Relaxed structures: WRh5

Films of WRh5 with (010) faces were cut to different thicknesses. Each has the bulk's composition, and bare surfaces. Indices refer to the conventional cell of the ordered crystal (Amm2). On the hexagonal axes of the simpler crystal in which Rh and W aren't told apart, (010) is of the type {11-20}. The in-plane lattice was held at the bulk's, and all atoms relaxed.

WRh5 (Amm2), relaxed in r2SCAN+SOC:
{"group": "Amm2", "cell": {"a": 4.351, "b": 2.735, "c": 14.13}, "sites": [["Rh", "2a", 0, 0, 0.3382], ["Rh", "2a", 0, 0, 0.6676], ["Rh", "2b", 0.5, 0, 0.2248], ["Rh", "2b", 0.5, 0, 0.5578], ["Rh", "2b", 0.5, 0, 0.8905], ["W", "2a", 0, 0, 0.0001]]}

The (010) surface of WRh5 (Amm2), 4.1 Å film, relaxed in r2SCAN:
18
Lattice="4.3508 0 0 0 14.1292 0 0 0 15.7215" pbc="T T F"
Rh 2.175 8.452 6.533
Rh 0 2.274 6.6
Rh 2.175 3.778 6.63
W 0 7.187 6.644
Rh 0 11.855 6.619
Rh 2.175 13.369 6.558
Rh 2.175 1.495 7.861
Rh 0 4.776 7.861
Rh 2.175 6.154 7.861
Rh 0 9.453 7.861
Rh 2.175 10.961 7.861
W 0 14.098 7.861
Rh 0 2.274 9.122
Rh 2.175 3.778 9.092
W 0 7.187 9.077
Rh 0 11.855 9.102
Rh 2.175 8.452 9.188
Rh 2.175 13.369 9.164

The (010) surface of WRh5 (Amm2), 4.1 Å film, relaxed in PBEsol:
18
Lattice="4.331 0 0 0 14.0605 0 0 0 15.7215" pbc="T T F"
Rh 0 2.281 6.601
Rh 2.166 3.756 6.626
W 0 7.139 6.645
Rh 2.166 8.427 6.554
Rh 0 11.797 6.617
Rh 2.166 13.294 6.555
Rh 2.166 1.484 7.861
Rh 0 4.737 7.861
Rh 2.166 6.118 7.861
Rh 0 9.416 7.861
Rh 2.166 10.91 7.861
W 0 14.032 7.861
Rh 0 2.281 9.12
Rh 2.166 3.756 9.096
W 0 7.139 9.077
Rh 0 11.797 9.105
Rh 2.166 8.427 9.167
Rh 2.166 13.294 9.166

The (010) surface of WRh5 (Amm2), 5.4 Å film, relaxed in r2SCAN:
24
Lattice="4.3508 0 0 0 14.1292 0 0 0 17.0822" pbc="T T F"
Rh 2.175 8.403 6.496
Rh 2.175 13.349 6.486
Rh 0 2.32 6.576
Rh 2.175 3.849 6.611
Rh 0 11.88 6.68
W 0 7.095 6.759
W 0 0.065 7.725
Rh 0 4.715 7.769
Rh 0 9.402 7.807
Rh 2.175 1.534 7.851
Rh 2.175 6.204 7.92
Rh 2.175 10.9 7.874
Rh 2.175 3.835 9.208
Rh 2.175 8.598 9.231
Rh 2.175 13.269 9.162
Rh 0 2.337 9.275
Rh 0 11.78 9.314
W 0 7.13 9.357
W 0 0.031 10.323
Rh 0 4.816 10.402
Rh 0 9.385 10.506
Rh 2.175 10.913 10.471
Rh 2.175 1.338 10.586
Rh 2.175 6.285 10.596

The (010) surface of WRh5 (Amm2), 5.4 Å film, relaxed in PBEsol:
24
Lattice="4.331 0 0 0 14.0605 0 0 0 17.0822" pbc="T T F"
Rh 2.166 8.382 6.517
Rh 2.166 13.278 6.505
Rh 0 2.321 6.593
Rh 2.166 3.841 6.625
W 0 7.055 6.745
Rh 0 11.795 6.669
W 0 0.054 7.728
Rh 0 4.689 7.788
Rh 0 9.353 7.804
Rh 2.166 1.527 7.856
Rh 2.166 6.179 7.913
Rh 2.166 10.855 7.855
Rh 2.166 3.825 9.227
Rh 2.166 8.558 9.227
Rh 2.166 13.209 9.169
Rh 0 2.323 9.278
Rh 0 11.719 9.294
W 0 7.084 9.354
W 0 0.025 10.337
Rh 0 4.765 10.414
Rh 0 9.352 10.489
Rh 2.166 10.872 10.457
Rh 2.166 1.352 10.565
Rh 2.166 6.248 10.578

The (010) surface of WRh5 (Amm2), 6.8 Å film, relaxed in r2SCAN:
30
Lattice="4.3508 0 0 0 14.1292 0 0 0 18.4429" pbc="T T F"
Rh 2.175 8.468 6.473
Rh 0 2.242 6.596
Rh 2.175 3.829 6.639
W 0 7.112 6.627
Rh 2.175 13.371 6.574
Rh 0 11.859 6.671
W 0 0.006 7.78
Rh 0 4.751 7.76
Rh 2.175 6.227 7.813
Rh 0 9.362 7.786
Rh 2.175 10.92 7.832
Rh 2.175 1.538 7.859
Rh 0 2.309 9.221
Rh 2.175 3.908 9.221
W 0 7.097 9.221
Rh 2.175 8.618 9.221
Rh 0 11.722 9.221
Rh 2.175 13.333 9.221
Rh 2.175 1.538 10.584
Rh 2.175 6.227 10.63
Rh 2.175 10.92 10.611
W 0 0.006 10.663
Rh 0 4.751 10.683
Rh 0 9.362 10.657
Rh 0 2.242 11.847
Rh 2.175 3.829 11.804
W 0 7.112 11.816
Rh 0 11.859 11.772
Rh 2.175 13.371 11.869
Rh 2.175 8.468 11.969

The (010) surface of WRh5 (Amm2), 6.8 Å film, relaxed in PBEsol:
30
Lattice="4.331 0 0 0 14.0605 0 0 0 18.4429" pbc="T T F"
Rh 2.166 8.447 6.509
Rh 0 2.256 6.614
Rh 2.166 3.814 6.648
W 0 7.068 6.63
Rh 2.166 13.293 6.589
Rh 0 11.785 6.676
W 0 0.005 7.794
Rh 0 4.721 7.784
Rh 2.166 6.195 7.821
Rh 0 9.324 7.796
Rh 2.166 10.871 7.843
Rh 2.166 1.525 7.869
Rh 0 2.301 9.221
Rh 2.166 3.888 9.221
W 0 7.058 9.221
Rh 2.166 8.576 9.221
Rh 0 11.66 9.221
Rh 2.166 13.267 9.221
W 0 0.005 10.649
Rh 2.166 1.525 10.574
Rh 2.166 6.195 10.622
Rh 0 9.324 10.647
Rh 2.166 10.871 10.6
Rh 0 4.721 10.659
Rh 0 2.256 11.829
Rh 2.166 3.814 11.795
W 0 7.068 11.812
Rh 0 11.785 11.767
Rh 2.166 8.447 11.934
Rh 2.166 13.293 11.854

The (010) surface of WRh5 (Amm2), 8.2 Å film, relaxed in r2SCAN:
36
Lattice="4.3508 0 0 0 14.1292 0 0 0 19.8037" pbc="T T F"
Rh 2.175 8.437 6.507
Rh 2.175 13.403 6.513
Rh 0 2.26 6.582
Rh 2.175 3.806 6.633
W 0 7.109 6.686
Rh 0 11.858 6.696
W 0 0.014 7.737
Rh 0 4.736 7.817
Rh 0 9.392 7.838
Rh 2.175 1.529 7.862
Rh 2.175 6.192 7.872
Rh 2.175 10.918 7.875
Rh 0 2.304 9.227
Rh 2.175 3.876 9.193
W 0 7.096 9.242
Rh 2.175 8.604 9.192
Rh 2.175 13.332 9.176
Rh 0 11.776 9.254
Rh 0 4.711 10.55
W 0 0.031 10.562
Rh 2.175 1.539 10.612
Rh 2.175 6.268 10.627
Rh 0 9.368 10.577
Rh 2.175 10.94 10.611
Rh 2.175 3.854 11.929
Rh 2.175 8.593 11.942
Rh 2.175 13.256 11.932
Rh 0 2.327 11.966
Rh 0 11.8 11.987
W 0 7.078 12.066
W 0 0.045 13.118
Rh 0 4.793 13.108
Rh 0 9.325 13.221
Rh 2.175 10.87 13.171
Rh 2.175 1.372 13.296
Rh 2.175 6.338 13.29

The (010) surface of WRh5 (Amm2), 8.2 Å film, relaxed in PBEsol:
36
Lattice="4.331 0 0 0 14.0605 0 0 0 19.8037" pbc="T T F"
Rh 2.166 8.414 6.536
Rh 2.166 13.326 6.533
Rh 0 2.266 6.602
Rh 2.166 3.797 6.645
W 0 7.065 6.678
Rh 0 11.785 6.693
W 0 0.009 7.759
Rh 0 4.707 7.84
Rh 0 9.349 7.845
Rh 2.166 1.523 7.875
Rh 2.166 6.165 7.876
Rh 2.166 10.872 7.875
Rh 0 2.296 9.235
Rh 2.166 3.859 9.21
W 0 7.055 9.241
Rh 2.166 8.564 9.202
Rh 2.166 13.264 9.19
Rh 0 11.71 9.251
W 0 0.025 10.563
Rh 2.166 1.533 10.602
Rh 0 4.68 10.552
Rh 2.166 6.233 10.614
Rh 0 9.326 10.569
Rh 2.166 10.889 10.594
Rh 2.166 3.841 11.929
Rh 2.166 8.553 11.929
Rh 2.166 13.195 11.928
Rh 0 2.319 11.959
W 0 7.039 12.045
Rh 0 11.738 11.964
W 0 0.035 13.125
Rh 0 4.754 13.111
Rh 0 9.296 13.201
Rh 2.166 10.827 13.159
Rh 2.166 1.384 13.268
Rh 2.166 6.296 13.271

The (010) surface of WRh5 (Amm2), 8.2 Å film, relaxed in r2SCAN+SOC:
36
Lattice="4.3509 0 0 0 14.13 0 0 0 19.8037" pbc="T T F"
Rh 2.175 8.44 6.506
Rh 2.175 13.401 6.511
Rh 0 2.262 6.578
Rh 2.175 3.808 6.63
W 0 7.11 6.686
Rh 0 11.855 6.695
W 0 0.014 7.734
Rh 0 4.736 7.813
Rh 0 9.392 7.839
Rh 2.175 1.528 7.86
Rh 2.175 6.194 7.873
Rh 2.175 10.919 7.874
Rh 0 2.303 9.225
Rh 2.175 3.876 9.192
W 0 7.096 9.247
Rh 2.175 8.605 9.193
Rh 2.175 13.332 9.175
Rh 0 11.776 9.256
Rh 0 4.711 10.547
W 0 0.031 10.556
Rh 2.175 1.54 10.61
Rh 2.175 6.267 10.628
Rh 0 9.368 10.579
Rh 2.175 10.941 10.612
Rh 2.175 3.854 11.93
Rh 2.175 8.593 11.944
Rh 2.175 13.259 11.931
Rh 0 2.327 11.965
Rh 0 11.801 11.991
W 0 7.079 12.069
W 0 0.045 13.118
Rh 0 4.79 13.109
Rh 0 9.327 13.226
Rh 2.175 10.873 13.173
Rh 2.175 1.375 13.298
Rh 2.175 6.336 13.293
